Relaxed structures: Ti3Si4C7

Biaxial strain was applied to Ti3Si4C7 in the (0001) plane. Positive strain is tensile. Indices refer to the conventional cell of the ordered crystal (R3m). The atoms and the rest of the lattice relaxed, so that the only stress is the imposed one.

Ti3Si4C7 (R3m), +0.8% biaxial strain in the (0001) plane, relaxed in r2SCAN (VASP):
{"group": "R3m", "cell": {"a": 3.191, "c": 55.468}, "sites": [["C", "3a", 0, 0, 0.1558], ["C", "3a", 0, 0, 0.2456], ["C", "3a", 0, 0, 0.3927], ["C", "3a", 0, 0, 0.534], ["C", "3a", 0, 0, 0.6815], ["C", "3a", 0, 0, 0.7775], ["C", "3a", 0, 0, 0.9633], ["Si", "3a", 0, 0, 0.1901], ["Si", "3a", 0, 0, 0.5686], ["Si", "3a", 0, 0, 0.7157], ["Si", "3a", 0, 0, 0.8115], ["Ti", "3a", 0, 0, 0.0003], ["Ti", "3a", 0, 0, 0.2832], ["Ti", "3a", 0, 0, 0.4301]]}

Ti3Si4C7 (R3m), +0.8% biaxial strain in the (0001) plane, relaxed in PBEsol (VASP):
{"group": "R3m", "cell": {"a": 3.18, "c": 55.291}, "sites": [["C", "3a", 0, 0, 0.1558], ["C", "3a", 0, 0, 0.2459], ["C", "3a", 0, 0, 0.3927], ["C", "3a", 0, 0, 0.5342], ["C", "3a", 0, 0, 0.6813], ["C", "3a", 0, 0, 0.7773], ["C", "3a", 0, 0, 0.9632], ["Si", "3a", 0, 0, 0.1902], ["Si", "3a", 0, 0, 0.5689], ["Si", "3a", 0, 0, 0.7157], ["Si", "3a", 0, 0, 0.8114], ["Ti", "3a", 0, 0, 0.0001], ["Ti", "3a", 0, 0, 0.2833], ["Ti", "3a", 0, 0, 0.4299]]}

Ti3Si4C7 (R3m), +1.6% biaxial strain in the (0001) plane, relaxed in r2SCAN (VASP):
{"group": "R3m", "cell": {"a": 3.216, "c": 55.274}, "sites": [["C", "3a", 0, 0, 0.0368], ["C", "3a", 0, 0, 0.2227], ["C", "3a", 0, 0, 0.3187], ["C", "3a", 0, 0, 0.4659], ["C", "3a", 0, 0, 0.6073], ["C", "3a", 0, 0, 0.7543], ["C", "3a", 0, 0, 0.8442], ["Si", "3a", 0, 0, 0.1886], ["Si", "3a", 0, 0, 0.2844], ["Si", "3a", 0, 0, 0.4312], ["Si", "3a", 0, 0, 0.8099], ["Ti", "3a", 0, 0, 0.5698], ["Ti", "3a", 0, 0, 0.7166], ["Ti", "3a", 0, 0, 0.9997]]}

Ti3Si4C7 (R3m), +1.6% biaxial strain in the (0001) plane, relaxed in PBEsol (VASP):
{"group": "R3m", "cell": {"a": 3.206, "c": 55.077}, "sites": [["C", "3a", 0, 0, 0.0368], ["C", "3a", 0, 0, 0.2229], ["C", "3a", 0, 0, 0.3188], ["C", "3a", 0, 0, 0.4658], ["C", "3a", 0, 0, 0.6073], ["C", "3a", 0, 0, 0.754], ["C", "3a", 0, 0, 0.8443], ["Si", "3a", 0, 0, 0.1886], ["Si", "3a", 0, 0, 0.2843], ["Si", "3a", 0, 0, 0.431], ["Si", "3a", 0, 0, 0.8097], ["Ti", "3a", 0, 0, 0.57], ["Ti", "3a", 0, 0, 0.7165], ["Ti", "3a", 0, 0, 0.9999]]}

Ti3Si4C7 (R3m), +2.4% biaxial strain in the (0001) plane, relaxed in r2SCAN (VASP):
{"group": "R3m", "cell": {"a": 3.241, "c": 55.078}, "sites": [["C", "3a", 0, 0, 0.1557], ["C", "3a", 0, 0, 0.2459], ["C", "3a", 0, 0, 0.3926], ["C", "3a", 0, 0, 0.5341], ["C", "3a", 0, 0, 0.6812], ["C", "3a", 0, 0, 0.7771], ["C", "3a", 0, 0, 0.9632], ["Si", "3a", 0, 0, 0.1902], ["Si", "3a", 0, 0, 0.5689], ["Si", "3a", 0, 0, 0.7156], ["Si", "3a", 0, 0, 0.8113], ["Ti", "3a", 0, 0, 0.0004], ["Ti", "3a", 0, 0, 0.2836], ["Ti", "3a", 0, 0, 0.4302]]}

Ti3Si4C7 (R3m), +2.4% biaxial strain in the (0001) plane, relaxed in PBEsol (VASP):
{"group": "R3m", "cell": {"a": 3.231, "c": 54.859}, "sites": [["C", "3a", 0, 0, 0.0369], ["C", "3a", 0, 0, 0.2231], ["C", "3a", 0, 0, 0.319], ["C", "3a", 0, 0, 0.4658], ["C", "3a", 0, 0, 0.6074], ["C", "3a", 0, 0, 0.7539], ["C", "3a", 0, 0, 0.8443], ["Si", "3a", 0, 0, 0.1887], ["Si", "3a", 0, 0, 0.2843], ["Si", "3a", 0, 0, 0.4308], ["Si", "3a", 0, 0, 0.8097], ["Ti", "3a", 0, 0, 0.57], ["Ti", "3a", 0, 0, 0.7162], ["Ti", "3a", 0, 0, 0.9998]]}

Ti3Si4C7 (R3m), +2.4% biaxial strain in the (0001) plane, other dimensions held, relaxed in r2SCAN (VASP):
{"group": "R3m", "cell": {"a": 3.241, "c": 55.663}, "sites": [["C", "3a", 0, 0, 0.1557], ["C", "3a", 0, 0, 0.2458], ["C", "3a", 0, 0, 0.3927], ["C", "3a", 0, 0, 0.5341], ["C", "3a", 0, 0, 0.6813], ["C", "3a", 0, 0, 0.7773], ["C", "3a", 0, 0, 0.9632], ["Si", "3a", 0, 0, 0.1901], ["Si", "3a", 0, 0, 0.5688], ["Si", "3a", 0, 0, 0.7156], ["Si", "3a", 0, 0, 0.8114], ["Ti", "3a", 0, 0, 0.0004], ["Ti", "3a", 0, 0, 0.2835], ["Ti", "3a", 0, 0, 0.4302]]}

Ti3Si4C7 (R3m), +2.4% biaxial strain in the (0001) plane, other dimensions held, relaxed in PBEsol (VASP):
{"group": "R3m", "cell": {"a": 3.231, "c": 55.506}, "sites": [["C", "3a", 0, 0, 0.0368], ["C", "3a", 0, 0, 0.2229], ["C", "3a", 0, 0, 0.3189], ["C", "3a", 0, 0, 0.4658], ["C", "3a", 0, 0, 0.6073], ["C", "3a", 0, 0, 0.754], ["C", "3a", 0, 0, 0.8443], ["Si", "3a", 0, 0, 0.1887], ["Si", "3a", 0, 0, 0.2844], ["Si", "3a", 0, 0, 0.431], ["Si", "3a", 0, 0, 0.8098], ["Ti", "3a", 0, 0, 0.57], ["Ti", "3a", 0, 0, 0.7164], ["Ti", "3a", 0, 0, 0.9998]]}
